Relaxed structures: Ni3Sb

In Ni3Sb, every Ni atom was replaced by Cu, Ru or Ag. Each began in the structure of Ni3Sb, and the atoms and the lattice relaxed within its symmetry.

Cu3Sb (Pmmn), relaxed in PBEsol (VASP):
{"group": "Pmmn", "origin": 2, "cell": {"a": 4.198, "b": 5.383, "c": 5.088}, "sites": [["Cu", "2b", 0.25, 0.75, 0.2796], ["Cu", "4e", 0.25, 0.0037, 0.8556], ["Sb", "2a", 0.25, 0.25, 0.3494]]}

Cu3Sb (Pmmn), held on the lattice of Ni3Sb, relaxed in PBEsol (VASP):
{"group": "Pmmn", "origin": 2, "cell": {"a": 4.224, "b": 5.255, "c": 4.477}, "sites": [["Cu", "2b", 0.25, 0.75, 0.3139], ["Cu", "4e", 0.25, 0.502, 0.8437], ["Sb", "2a", 0.25, 0.25, 0.3375]]}
